Relaxed structures: GaAlNP

The amount of O in strained GaAlNP was varied, by putting it in place of one N atom (next to 4 Ga) in cells of 32 and 16 atoms. In each cell the atoms and the lattice normal to the strained plane relaxed.

O substituting for N (next to 4 Ga) in GaAlNP (P3m1), under +0.8% of biaxial strain in the (0001) plane, 12.5% O, relaxed in PBE:
{"group": "P3m1", "cell": {"a": 7.095, "c": 11.647}, "sites": [["Al", "1a", 0, 0, 0.9754], ["Al", "1c", "2/3", "1/3", 0.7723], ["Al", "3d", 0.0005, 0.5002, 0.9754], ["Al", "3d", 0.1668, 0.3336, 0.7721], ["Ga", "1a", 0, 0, 0.4872], ["Ga", "1c", "2/3", "1/3", 0.2639], ["Ga", "3d", 0.1742, 0.3485, 0.2651], ["Ga", "3d", 0.5006, 0.0013, 0.4832], ["N", "1a", 0, 0, 0.8122], ["N", "3d", 0.0002, 0.5001, 0.8121], ["N", "3d", 0.0004, 0.5002, 0.3128], ["O", "1a", 0, 0, 0.3157], ["P", "1c", "2/3", "1/3", 0.0597], ["P", "1c", "2/3", "1/3", 0.5678], ["P", "3d", 0.1663, 0.3325, 0.0608], ["P", "3d", 0.1676, 0.3352, 0.5672]]}

O substituting for N (next to 4 Ga) in GaAlNP (P3m1), under +0.8% of biaxial strain in the (0001) plane, 25% O, relaxed in PBE:
16
Lattice="-3.5476 0 0 1.7738 3.0724 0 0 0 -23.3458" pbc="T T T"
Al 0 2.048 -23.029
N 0 2.048 -21.131
Al -1.774 1.024 -20.657
P -1.774 1.024 -18.283
Ga 0 2.048 -17.297
N 0 2.048 -15.31
Ga -1.774 1.024 -14.773
P -1.774 1.024 -12.377
Al 0 2.048 -11.398
N 0 2.048 -9.486
Al -1.774 1.024 -9.048
P -1.774 1.024 -6.643
Ga 0 2.048 -5.693
O 0 2.048 -3.704
Ga -1.774 1.024 -3.089
P -1.774 1.024 -0.685
